Relaxed structures: FeCoB2

A uniaxial stress strained FeCoB2 along [010]. Positive strain is tensile. Indices refer to the conventional cell of the ordered crystal (P21/m). The atoms and the rest of the lattice relaxed, so that the only stress is the imposed one.

FeCoB2 (P21/m), -1.5% uniaxial strain along [010], spin-polarized, relaxed in PBE (VASP):
{"group": "P2_1/m", "cell": {"a": 3.976, "b": 2.964, "c": 5.311, "beta": 90.64}, "sites": [["B", "2e", 0.1213, 0.25, 0.4681], ["B", "2e", 0.382, 0.25, 0.9637], ["Co", "2e", 0.3771, 0.75, 0.6777], ["Fe", "2e", 0.1241, 0.75, 0.1777]]}

FeCoB2 (P21/m), -0.75% uniaxial strain along [010], spin-polarized, relaxed in PBE (VASP):
{"group": "P2_1/m", "cell": {"a": 3.968, "b": 2.986, "c": 5.292, "beta": 90.68}, "sites": [["B", "2e", 0.1213, 0.25, 0.4682], ["B", "2e", 0.3822, 0.25, 0.9636], ["Co", "2e", 0.3771, 0.75, 0.6776], ["Fe", "2e", 0.1243, 0.75, 0.1777]]}

FeCoB2 (P21/m), +0.75% uniaxial strain along [010], spin-polarized, relaxed in PBE (VASP):
{"group": "P2_1/m", "cell": {"a": 3.952, "b": 3.031, "c": 5.254, "beta": 90.75}, "sites": [["B", "2e", 0.1214, 0.25, 0.4683], ["B", "2e", 0.3823, 0.25, 0.9632], ["Co", "2e", 0.3771, 0.75, 0.6775], ["Fe", "2e", 0.1246, 0.75, 0.1778]]}

FeCoB2 (P21/m), +1.5% uniaxial strain along [010], spin-polarized, relaxed in PBE (VASP):
{"group": "P2_1/m", "cell": {"a": 3.944, "b": 3.054, "c": 5.236, "beta": 90.77}, "sites": [["B", "2e", 0.1215, 0.25, 0.4682], ["B", "2e", 0.3823, 0.25, 0.9629], ["Co", "2e", 0.3771, 0.75, 0.6774], ["Fe", "2e", 0.1248, 0.75, 0.1779]]}

FeCoB2 (P21/m), +1.5% uniaxial strain along [010], other dimensions held, spin-polarized, relaxed in PBE (VASP):
{"group": "P2_1/m", "cell": {"a": 3.96, "b": 3.054, "c": 5.273, "beta": 90.72}, "sites": [["B", "2e", 0.121, 0.25, 0.4684], ["B", "2e", 0.3828, 0.25, 0.9631], ["Co", "2e", 0.3773, 0.75, 0.6777], ["Fe", "2e", 0.1245, 0.75, 0.1779]]}
